Relaxed structures: CsRbLiSb

In CsRbLiSb, a fraction x of the Sb atoms was replaced by Bi. Every composition used one cell of 8 atoms with 2 of these sites, and the atoms and the lattice relaxed.

CsRbLiSb (P21/m), relaxed in r2SCAN+D3(BJ)-ATM:
{"group": "P2_1/m", "cell": {"a": 6.742, "b": 6.503, "c": 7.619, "beta": 104.89}, "sites": [["Cs", "2e", 0.4443, 0.75, 0.8095], ["Li", "2a", 0, 0, 0], ["Rb", "2e", 0.21, 0.25, 0.5149], ["Sb", "2e", 0.2183, 0.75, 0.2537]]}

Cs2Rb2Li2BiSb (Pm), relaxed in PBEsol:
{"group": "Pm", "cell": {"a": 6.873, "b": 6.541, "c": 7.481, "beta": 104.51}, "sites": [["Bi", "1b", 0.2275, 0.5, 0.2545], ["Cs", "1a", 0.5513, 0, 0.1922], ["Cs", "1b", 0.4595, 0.5, 0.8128], ["Li", "2c", 0.9966, 0.2456, 0.9948], ["Rb", "1a", 0.2027, 0, 0.5224], ["Rb", "1b", 0.7986, 0.5, 0.4864], ["Sb", "1a", 0.7671, 0, 0.742]]}

Cs2Rb2Li2BiSb (Pm), relaxed in r2SCAN+D3(BJ)-ATM:
{"group": "Pm", "cell": {"a": 6.801, "b": 6.559, "c": 7.665, "beta": 104.82}, "sites": [["Bi", "1b", 0.2173, 0.5, 0.2537], ["Cs", "1a", 0.5608, 0, 0.1927], ["Cs", "1b", 0.4505, 0.5, 0.8127], ["Li", "2c", 0.9972, 0.246, 0.995], ["Rb", "1a", 0.2093, 0, 0.5188], ["Rb", "1b", 0.7908, 0.5, 0.4889], ["Sb", "1a", 0.7769, 0, 0.7432]]}

CsRbLiBi (P21/m), relaxed in PBEsol:
{"group": "P2_1/m", "cell": {"a": 6.946, "b": 6.602, "c": 7.522, "beta": 104.38}, "sites": [["Bi", "2e", 0.2325, 0.75, 0.2577], ["Cs", "2e", 0.4553, 0.75, 0.8108], ["Li", "2a", 0, 0, 0], ["Rb", "2e", 0.2007, 0.25, 0.5186]]}

CsRbLiBi (P21/m), relaxed in r2SCAN+D3(BJ)-ATM:
{"group": "P2_1/m", "cell": {"a": 6.869, "b": 6.617, "c": 7.706, "beta": 104.7}, "sites": [["Bi", "2e", 0.2226, 0.75, 0.2567], ["Cs", "2e", 0.4462, 0.75, 0.8105], ["Li", "2a", 0, 0, 0], ["Rb", "2e", 0.2083, 0.25, 0.5154]]}
